Relaxed structures: Mg2Ge

A uniaxial stress strained Mg2Ge along [001]. Positive strain is tensile. The atoms and the rest of the lattice relaxed, so that the only stress is the imposed one.

Mg2Ge (Fm-3m), relaxed in HSE06 (VASP):
{"group": "Fm-3m", "cell": {"a": 6.374}, "sites": [["Ge", "4a", 0, 0, 0], ["Mg", "8c", 0.25, 0.25, 0.25]]}

Mg2Ge (Fm-3m), relaxed in PBEsol+D3(BJ) (GPAW):
{"group": "Fm-3m", "cell": {"a": 6.284}, "sites": [["Ge", "4a", 0, 0, 0], ["Mg", "8c", 0.25, 0.25, 0.25]]}

Mg2Ge (Fm-3m), relaxed in SCAN (VASP):
{"group": "Fm-3m", "cell": {"a": 6.354}, "sites": [["Ge", "4a", 0, 0, 0], ["Mg", "8c", 0.25, 0.25, 0.25]]}

Mg2Ge (Fm-3m), -1% uniaxial strain along [001], relaxed in HSE06 (VASP):
{"group": "I4/mmm", "cell": {"a": 4.512, "c": 6.311}, "sites": [["Ge", "2a", 0, 0, 0], ["Mg", "4d", 0, 0.5, 0.25]]}

Mg2Ge (Fm-3m), -1% uniaxial strain along [001], relaxed in PBEsol (VASP):
{"group": "I4/mmm", "cell": {"a": 4.504, "c": 6.295}, "sites": [["Ge", "2a", 0, 0, 0], ["Mg", "4d", 0, 0.5, 0.25]]}

Mg2Ge (Fm-3m), -1% uniaxial strain along [001], relaxed in r2SCAN (VASP):
{"group": "I4/mmm", "cell": {"a": 4.5, "c": 6.291}, "sites": [["Ge", "2a", 0, 0, 0], ["Mg", "4d", 0, 0.5, 0.25]]}

Mg2Ge (Fm-3m), +1% uniaxial strain along [001], relaxed in HSE06 (VASP):
{"group": "I4/mmm", "cell": {"a": 4.5, "c": 6.438}, "sites": [["Ge", "2a", 0, 0, 0], ["Mg", "4d", 0, 0.5, 0.25]]}

Mg2Ge (Fm-3m), +1% uniaxial strain along [001], relaxed in PBEsol (VASP):
{"group": "I4/mmm", "cell": {"a": 4.489, "c": 6.422}, "sites": [["Ge", "2a", 0, 0, 0], ["Mg", "4d", 0, 0.5, 0.25]]}

Mg2Ge (Fm-3m), +1% uniaxial strain along [001], relaxed in r2SCAN (VASP):
{"group": "I4/mmm", "cell": {"a": 4.487, "c": 6.418}, "sites": [["Ge", "2a", 0, 0, 0], ["Mg", "4d", 0, 0.5, 0.25]]}

Mg2Ge (Fm-3m), +2% uniaxial strain along [001], relaxed in HSE06 (VASP):
{"group": "I4/mmm", "cell": {"a": 4.49, "c": 6.502}, "sites": [["Ge", "2a", 0, 0, 0], ["Mg", "4d", 0, 0.5, 0.25]]}

Mg2Ge (Fm-3m), +2% uniaxial strain along [001], relaxed in PBEsol (VASP):
{"group": "I4/mmm", "cell": {"a": 4.481, "c": 6.486}, "sites": [["Ge", "2a", 0, 0, 0], ["Mg", "4d", 0, 0.5, 0.25]]}

Mg2Ge (Fm-3m), +2% uniaxial strain along [001], relaxed in r2SCAN (VASP):
{"group": "I4/mmm", "cell": {"a": 4.481, "c": 6.482}, "sites": [["Ge", "2a", 0, 0, 0], ["Mg", "4d", 0, 0.5, 0.25]]}

Mg2Ge (Fm-3m), +2% uniaxial strain along [001], relaxed in PBEsol+D3(BJ) (GPAW):
{"group": "I4/mmm", "cell": {"a": 4.427, "c": 6.41}, "sites": [["Ge", "2a", 0, 0, 0], ["Mg", "4d", 0, 0.5, 0.25]]}

Mg2Ge (Fm-3m), +2% uniaxial strain along [001], relaxed in SCAN (VASP):
{"group": "I4/mmm", "cell": {"a": 4.48, "c": 6.481}, "sites": [["Ge", "2a", 0, 0, 0], ["Mg", "4d", 0, 0.5, 0.25]]}

Mg2Ge (Fm-3m), +2% uniaxial strain along [001], other dimensions held, relaxed in HSE06 (VASP):
{"group": "I4/mmm", "cell": {"a": 4.507, "c": 6.502}, "sites": [["Ge", "2a", 0, 0, 0], ["Mg", "4d", 0, 0.5, 0.25]]}

Mg2Ge (Fm-3m), +2% uniaxial strain along [001], other dimensions held, relaxed in PBEsol (VASP):
{"group": "I4/mmm", "cell": {"a": 4.496, "c": 6.486}, "sites": [["Ge", "2a", 0, 0, 0], ["Mg", "4d", 0, 0.5, 0.25]]}

Mg2Ge (Fm-3m), +2% uniaxial strain along [001], other dimensions held, relaxed in r2SCAN (VASP):
{"group": "I4/mmm", "cell": {"a": 4.493, "c": 6.482}, "sites": [["Ge", "2a", 0, 0, 0], ["Mg", "4d", 0, 0.5, 0.25]]}
